Monoclinic PtPdCo2Ge4 from first principles

This crystal was modelled from PtPdNi2Si4 (Pm; itself made from PtSi by substitution) by replacing Ni by Co, then replacing Si by Ge.

PBE: plane-wave DFT, gave the structure
MACE-MPA-0: machine-learned potential, relaxed for itself

Computing times, on virtual CPUs of a shared Intel Xeon (Granite Rapids) server
Method | k-points | One run
PBE | 7×11×7 | 4 min on 2 CPUs
MACE-MPA-0 | n/a | under 1 s on 1 CPU
One run is the wall time to compute the 8-atom cell from scratch, at fixed geometry with those k-points, plus any analysis of its bands, orbitals and charges, which differs between methods.

The density of states is a broadened average over interpolated bands, and can be 20% or more from the value at the Fermi level itself. The properties listed below are for a state with no moment on Co.

The crystal is monoclinic (Pm). Its primitive cell in JSON:
{"lattice_angstrom": [[0.0, -0.0594, 5.4439], [3.5742, 0.0, 0.0], [0.0, 6.1412, 0.017]], "species": ["Ge", "Ge", "Ge", "Ge", "Co", "Co", "Pd", "Pt"], "fractional": [[0.7183, 0.0, 0.0811], [0.2794, 0.5, 0.917], [0.1678, 0.0, 0.4162], [0.8314, 0.5, 0.5871], [0.0055, 0.0, 0.8027], [0.9964, 0.5, 0.2015], [0.503, 0.0, 0.6988], [0.4982, 0.5, 0.2957]]}

Property | PBE | MACE-MPA-0
Formation energy (eV/atom) | −0.352 | −0.364
Volume per atom (Å³) | 14.94 | 14.92
Bulk modulus (GPa) | n/a | 141
Density of states within 0.4 eV of E_F (states/eV per atom) | 0.38 | n/a

It has no band gap in PBE.

At 0 K, MACE-MPA-0 finds no imaginary vibration in a supercell of 64 atoms.